Computed properties of V3Cr3Au2 (R32)

This crystal was modelled from V3Au (Pm-3n) by making a 1 + 1 superlattice of V and Cr (111) planes.

How was it computed?
PBEsol: plane-wave DFT (VASP), gave the structure
SevenNet-0: machine-learned potential, relaxed for itself
r2SCAN: meta-GGA DFT (Quantum ESPRESSO), at the PBEsol geometry

Computing times, on virtual CPUs of a shared Intel Xeon server
Method | k-points | One run
PBEsol (VASP) | 8×8×8 | not given
OFR2 (VASP) | 8×8×8 | not given
r2SCAN (Quantum ESPRESSO) | 8×8×8 | 17 min on 16 CPUs
SevenNet-0 | n/a | under 1 s on 1 CPU
PBEsol+DMFT (w2dynamics) | 10×10×10 | not given
One run is the wall time to compute the 8-atom cell from scratch, at fixed geometry with those k-points, plus any analysis of its bands, orbitals and charges, which differs between methods. DMFT's k-points and times are for primitive cells, which can have fewer atoms, and one run covers its bands and all the iterations of its loop.

The density of states is a broadened average over interpolated bands, and can be 20% or more from the value at the Fermi level itself. The spins were started parallel, and another order may lie lower.

Where are the atoms?
The crystal is trigonal (R32). Its primitive cell in extended XYZ format, in Å:
8
Lattice="3.3546 1.9368 2.7288 3.3546 -1.9368 -2.7288 0 3.8736 -2.7288" pbc="T T T"
Cr 4.176 3.36 -3.411
Cr 1.711 1.937 -3.411
Cr 4.176 0.513 -3.411
V 2.493 4.317 -2.047
V 1.724 0 -2.047
V 5.847 1.493 -2.047
Au 3.355 1.937 2.707
Au 3.355 1.937 -1.343

What does the calculation predict?
Formation energy (eV/atom): PBEsol gives 0.089, SevenNet-0 gives 0.081
Spin moment per atom (μB): PBEsol gives 0.12, r2SCAN gives 0.43
Volume per atom (Å³): PBEsol gives 13.30, SevenNet-0 gives 14.01
Bulk modulus (GPa): SevenNet-0 gives 183
Density of states within 0.4 eV of E_F (states/eV per atom): PBEsol gives 1.33, r2SCAN gives 0.97

It has no band gap in PBEsol, and the states at the Fermi level are mainly Cr d and V d. In GPAW, PBEsol converged to another spin state. Dynamical mean-field theory (PBEsol+DMFT in w2dynamics; U = 4.5 eV and J = 0.7 eV on Cr d; U = 4.9 eV and J = 0.64 eV on V d) describes the paramagnet at 600 K. Such results depend on U and J. The paramagnet is a Fermi liquid. It has a mass enhancement of 1.7 and unscreened d moments of up to 0.8 μB.

What is known of its stability?
At 0 K, SevenNet-0 finds no imaginary vibration in a supercell of 64 atoms. In PBEsol it is unstable against its elements.